Orthorhombic Ba2Sr2SSe3 from first principles

This crystal was built from Ba4SSe3 (Pmmm) by replacing 50% of the Ba by Sr in an ordered pattern.

Method
Structure relaxed by r2SCAN in our DFT code. Also run on that structure: the hybrid HSE06 (our DFT code). Relaxed separately: PBEsol (our DFT code).

Computing times, on virtual CPUs of a shared AMD EPYC server
Method | k-points | One run
r2SCAN (our DFT code) | 6×4×3 | 54 s on 1 CPU
PBEsol (our DFT code) | 6×4×3 | 32 s on 1 CPU
r2SCAN+D3(BJ)-ATM (our DFT code) | 6×4×3 | 36 s on 1 CPU
rMS-RPBEl (VASP) | 6×4×3 | not given
HSE06 (our DFT code) | 3×2×2 | 42 s on 1 CPU
HSEsol (our DFT code) | 3×2×2 | 43 s on 1 CPU
One run is the wall time to compute the 8-atom cell from scratch, at fixed geometry with those k-points, plus any analysis of its bands, orbitals and charges, which differs between methods.

The formation energy's elemental references include the S8 molecule.

Properties
Property | r2SCAN | HSE06 | PBEsol
Band gap (eV) | 2.52 | 2.99 | 1.94
Formation energy (eV/atom) | −2.373 | n/a | −2.074
Volume per atom (Å³) | 33.08 | n/a | 31.76
Mean static permittivity | 13.4 | n/a | 14.8
Bulk modulus (GPa) | n/a | n/a | 44
Harmonic-mean hole mass (m_e) | 0.53 | n/a | 0.46

In r2SCAN the gap is direct; the valence edge is mainly Se p and S p; the conduction edge is mainly Ba d and Sr d.

Stability
At 0 K, r2SCAN finds no imaginary vibration at the zone centre. Its r2SCAN energy of mixing from Ba4SSe3 and Sr4SSe3 in the Pmmm structure is +27 meV/atom.

Structure
{"space_group": "Pmmm (No. 47)", "abc_angstrom": [4.53, 6.444, 9.067], "angles": [90, 90, 90], "sites": [["S", "1g", 0, 0.5, 0.5], ["Se", "1e", 0, 0.5, 0], ["Se", "2s", 0.5, 0, 0.2517], ["Sr", "1a", 0, 0, 0], ["Sr", "1c", 0, 0, 0.5], ["Ba", "2t", 0.5, 0.5, 0.2573]]}

Ba has 2 S at 3.16 and 4 Se at 3.22 to 3.25 Å.